Cubic AgCuPdGe from first principles

This crystal was modelled from AgCuNiSn (F-43m; itself made from Ni2CuSn by substitution) by replacing Ni by Au, then replacing Au by Pd, then replacing Sn by Ge.

PBEsol: plane-wave DFT (VASP), gave the structure
PET-MAD-S 1.6: machine-learned potential, relaxed for itself

Computing times, on virtual CPUs of a shared Intel Xeon server
Method | k-points | One run
PBEsol (VASP) | 10×10×10 | 31 s on 1 CPU
PET-MAD-S 1.6 | n/a | under 1 s on 1 CPU
One run is the wall time to compute the 4-atom cell from scratch, at fixed geometry with those k-points, plus any analysis of its bands, orbitals and charges, which differs between methods.

A machine-learned potential finds that this structure, once disturbed, distorts and gains at least 33 meV per atom. The Fermi velocity is from interpolated bands, which at times puts it 10 to 20% too low. The density of states is a broadened average over interpolated bands, and can be 20% or more from the value at the Fermi level itself.

The crystal is cubic (F-43m). Its primitive cell in JSON:
{"lattice_angstrom": [[0.0, 3.0745, 3.0745], [3.0745, 0.0, 3.0745], [3.0745, 3.0745, 0.0]], "species": ["Pd", "Cu", "Ag", "Ge"], "fractional": [[0.75, 0.75, 0.75], [0.0, 0.0, 0.0], [0.25, 0.25, 0.25], [0.5, 0.5, 0.5]]}

Formation energy (eV/atom): PBEsol gives −0.090, PET-MAD-S 1.6 gives −0.007
Volume per atom (Å³): PBEsol gives 14.53, PET-MAD-S 1.6 gives 14.67
Bulk modulus (GPa): PBEsol gives 141
Density of states at E_F (states/eV per atom): PBEsol gives 0.40
Shear modulus (GPa): PBEsol gives 20
Highest phonon at Γ (cm⁻¹): PBEsol gives 173, PET-MAD-S 1.6 gives 167
Mean Fermi velocity (10⁵ m/s): PBEsol gives 7.3

It has no band gap in PBEsol.

At 0 K, PBEsol finds no imaginary vibration at the zone centre, though PET-MAD-S 1.6 finds almost no stiffness against one strain.